Relaxed structures: Li2AgAl

In Li2AgAl, every Li atom was replaced by Sc, Zn or Cd. Each began in the structure of Li2AgAl, and the atoms and the lattice relaxed within its symmetry.

Li2AgAl (F-43m), relaxed in PBE (VASP):
{"group": "F-43m", "cell": {"a": 6.306}, "sites": [["Ag", "4d", 0.25, 0.25, 0.75], ["Al", "4a", 0, 0, 0], ["Li", "4b", 0, 0, 0.5], ["Li", "4c", 0.25, 0.25, 0.25]]}

Li2AgAl (F-43m), relaxed in SCAN (VASP):
{"group": "F-43m", "cell": {"a": 6.202}, "sites": [["Ag", "4d", 0.25, 0.25, 0.75], ["Al", "4a", 0, 0, 0], ["Li", "4b", 0, 0, 0.5], ["Li", "4c", 0.25, 0.25, 0.25]]}

Li2AgAl (F-43m), relaxed in rev-vdW-DF2 (CP2K):
{"group": "F-43m", "cell": {"a": 6.304}, "sites": [["Ag", "4d", 0.25, 0.25, 0.75], ["Al", "4a", 0, 0, 0], ["Li", "4b", 0, 0, 0.5], ["Li", "4c", 0.25, 0.25, 0.25]]}

Sc2AgAl (F-43m), unstable to distortion according to a learned potential, relaxed in SCAN (VASP):
{"group": "F-43m", "cell": {"a": 6.76}, "sites": [["Ag", "4d", 0.25, 0.25, 0.75], ["Al", "4a", 0, 0, 0], ["Sc", "4b", 0, 0, 0.5], ["Sc", "4c", 0.25, 0.25, 0.25]]}

Sc2AgAl (F-43m), unstable to distortion according to a learned potential, relaxed in rev-vdW-DF2 (CP2K):
{"group": "F-43m", "cell": {"a": 6.784}, "sites": [["Ag", "4d", 0.25, 0.25, 0.75], ["Al", "4a", 0, 0, 0], ["Sc", "4b", 0, 0, 0.5], ["Sc", "4c", 0.25, 0.25, 0.25]]}

Zn2AgAl (F-43m), unstable to distortion according to a learned potential, relaxed in SCAN (VASP):
{"group": "F-43m", "cell": {"a": 6.234}, "sites": [["Ag", "4d", 0.25, 0.25, 0.75], ["Al", "4a", 0, 0, 0], ["Zn", "4b", 0, 0, 0.5], ["Zn", "4c", 0.25, 0.25, 0.25]]}

Zn2AgAl (F-43m), unstable to distortion according to a learned potential, relaxed in rev-vdW-DF2 (CP2K):
{"group": "F-43m", "cell": {"a": 6.389}, "sites": [["Ag", "4d", 0.25, 0.25, 0.75], ["Al", "4a", 0, 0, 0], ["Zn", "4b", 0, 0, 0.5], ["Zn", "4c", 0.25, 0.25, 0.25]]}

Cd2AgAl (F-43m), unstable to distortion according to a learned potential, relaxed in SCAN (VASP):
{"group": "F-43m", "cell": {"a": 6.705}, "sites": [["Ag", "4d", 0.25, 0.25, 0.75], ["Al", "4a", 0, 0, 0], ["Cd", "4b", 0, 0, 0.5], ["Cd", "4c", 0.25, 0.25, 0.25]]}

Cd2AgAl (F-43m), unstable to distortion according to a learned potential, relaxed in rev-vdW-DF2 (CP2K):
{"group": "F-43m", "cell": {"a": 6.844}, "sites": [["Ag", "4d", 0.25, 0.25, 0.75], ["Al", "4a", 0, 0, 0], ["Cd", "4b", 0, 0, 0.5], ["Cd", "4c", 0.25, 0.25, 0.25]]}

Zn2AgAl (F-43m), held on the lattice of Li2AgAl, relaxed in PBE (VASP):
{"group": "F-43m", "cell": {"a": 6.306}, "sites": [["Ag", "4d", 0.25, 0.25, 0.75], ["Al", "4a", 0, 0, 0], ["Zn", "4b", 0, 0, 0.5], ["Zn", "4c", 0.25, 0.25, 0.25]]}

Zn2AgAl (F-43m), held on the lattice of Li2AgAl, relaxed in SCAN (VASP):
{"group": "F-43m", "cell": {"a": 6.201}, "sites": [["Ag", "4d", 0.25, 0.25, 0.75], ["Al", "4a", 0, 0, 0], ["Zn", "4b", 0, 0, 0.5], ["Zn", "4c", 0.25, 0.25, 0.25]]}

Zn2AgAl (F-43m), held on the lattice of Li2AgAl, relaxed in rev-vdW-DF2 (CP2K):
{"group": "F-43m", "cell": {"a": 6.304}, "sites": [["Ag", "4d", 0.25, 0.25, 0.75], ["Al", "4a", 0, 0, 0], ["Zn", "4b", 0, 0, 0.5], ["Zn", "4c", 0.25, 0.25, 0.25]]}
